Relaxed structures: GeSb2Se2Te2

In GeSb2Se2Te2, every Sb atom was replaced by Sc or Bi. Each began in the structure of GeSb2Se2Te2, and the atoms and the lattice relaxed within its symmetry.

GeSb2Se2Te2 (R3m), relaxed in rVV10:
{"group": "R3m", "cell": {"a": 4.221, "c": 40.815}, "sites": [["Ge", "3a", 0, 0, 0.433], ["Sb", "3a", 0, 0, 0.5725], ["Sb", "3a", 0, 0, 0.9969], ["Se", "3a", 0, 0, 0.2853], ["Se", "3a", 0, 0, 0.8689], ["Te", "3a", 0, 0, 0.1356], ["Te", "3a", 0, 0, 0.7078]]}

GeSc2Se2Te2 (R3m), relaxed in rVV10:
{"group": "R3m", "cell": {"a": 3.991, "c": 41.402}, "sites": [["Ge", "3a", 0, 0, 0.5686], ["Sc", "3a", 0, 0, 0.0072], ["Sc", "3a", 0, 0, 0.4237], ["Se", "3a", 0, 0, 0.1222], ["Se", "3a", 0, 0, 0.7144], ["Te", "3a", 0, 0, 0.2995], ["Te", "3a", 0, 0, 0.8645]]}

GeBi2Se2Te2 (R3m), relaxed in rVV10:
{"group": "R3m", "cell": {"a": 4.294, "c": 41.099}, "sites": [["Bi", "3a", 0, 0, 0.002], ["Bi", "3a", 0, 0, 0.4288], ["Ge", "3a", 0, 0, 0.5664], ["Se", "3a", 0, 0, 0.133], ["Se", "3a", 0, 0, 0.7147], ["Te", "3a", 0, 0, 0.2903], ["Te", "3a", 0, 0, 0.8649]]}
